Relaxed structures: HfSeTe

In HfSeTe, every Hf atom was replaced by Ti, Ge or Zr. Each began in the structure of HfSeTe, and the atoms and the lattice relaxed within its symmetry.

HfSeTe (C2/m), relaxed in r2SCAN+rVV10 (our DFT code):
{"group": "C2/m", "cell": {"a": 14.503, "b": 3.872, "c": 6.681, "beta": 115.19}, "sites": [["Hf", "4i", 0.2498, 0.5, 0.7408], ["Se", "4i", 0.1351, 0.5, 0.3063], ["Te", "4i", 0.1137, 0, 0.7937]]}

HfSeTe (C2/m), relaxed in rev-vdW-DF2 (CP2K):
{"group": "C2/m", "cell": {"a": 14.522, "b": 3.864, "c": 6.67, "beta": 114.78}, "sites": [["Hf", "4i", 0.2496, 0.5, 0.7405], ["Se", "4i", 0.1332, 0.5, 0.3059], ["Te", "4i", 0.1123, 0, 0.7944]]}

TiSeTe (C2/m), relaxed in r2SCAN+rVV10 (our DFT code):
{"group": "C2/m", "cell": {"a": 14.188, "b": 3.647, "c": 6.364, "beta": 115.18}, "sites": [["Se", "4i", 0.1342, 0.5, 0.3025], ["Te", "4i", 0.1151, 0, 0.7933], ["Ti", "4i", 0.25, 0.5, 0.7351]]}

TiSeTe (C2/m), relaxed in rVV10 (our DFT code):
{"group": "C2/m", "cell": {"a": 14.226, "b": 3.687, "c": 6.435, "beta": 115.5}, "sites": [["Se", "4i", 0.1319, 0.5, 0.2999], ["Te", "4i", 0.1133, 0, 0.7912], ["Ti", "4i", 0.2499, 0, 0.2658]]}

GeSeTe (C2/m), relaxed in r2SCAN+rVV10 (our DFT code):
{"group": "C2/m", "cell": {"a": 13.188, "b": 3.654, "c": 6.992, "beta": 112.98}, "sites": [["Ge", "4i", 0.2483, 0.5, 0.7829], ["Se", "4i", 0.1273, 0.5, 0.9839], ["Te", "4i", 0.0969, 0, 0.4607]]}

GeSeTe (C2/m), relaxed in rVV10 (our DFT code):
{"group": "C2/m", "cell": {"a": 13.18, "b": 3.757, "c": 7.452, "beta": 113.5}, "sites": [["Ge", "4i", 0.245, 0, 0.2012], ["Se", "4i", 0.1202, 0.5, 0.9701], ["Te", "4i", 0.0951, 0, 0.4624]]}

GeSeTe (C2/m), relaxed in rev-vdW-DF2 (CP2K):
{"group": "C2/m", "cell": {"a": 13.339, "b": 3.713, "c": 7.229, "beta": 114.32}, "sites": [["Ge", "4i", 0.2494, 0.5, 0.7881], ["Se", "4i", 0.1219, 0.5, 0.9734], ["Te", "4i", 0.093, 0, 0.4515]]}

ZrSeTe (C2/m), relaxed in r2SCAN+rVV10 (our DFT code):
{"group": "C2/m", "cell": {"a": 14.507, "b": 3.894, "c": 6.733, "beta": 115.7}, "sites": [["Se", "4i", 0.1332, 0.5, 0.3034], ["Te", "4i", 0.1118, 0, 0.7907], ["Zr", "4i", 0.2497, 0, 0.259]]}

ZrSeTe (C2/m), relaxed in rVV10 (our DFT code):
{"group": "C2/m", "cell": {"a": 14.534, "b": 3.919, "c": 6.783, "beta": 115.9}, "sites": [["Se", "4i", 0.1305, 0.5, 0.3007], ["Te", "4i", 0.1095, 0, 0.7885], ["Zr", "4i", 0.2495, 0, 0.2591]]}

TiSeTe (C2/m), held on the lattice of HfSeTe, relaxed in r2SCAN+rVV10 (our DFT code):
{"group": "C2/m", "cell": {"a": 14.507, "b": 3.872, "c": 6.681, "beta": 115.22}, "sites": [["Se", "4i", 0.1428, 0.5, 0.3119], ["Te", "4i", 0.1238, 0, 0.8035], ["Ti", "4i", 0.2499, 0.5, 0.7322]]}

TiSeTe (C2/m), held on the lattice of HfSeTe, relaxed in rVV10 (our DFT code):
{"group": "C2/m", "cell": {"a": 14.523, "b": 3.909, "c": 6.749, "beta": 115.47}, "sites": [["Se", "4i", 0.1403, 0.5, 0.3094], ["Te", "4i", 0.1214, 0, 0.8012], ["Ti", "4i", 0.2499, 0.5, 0.731]]}
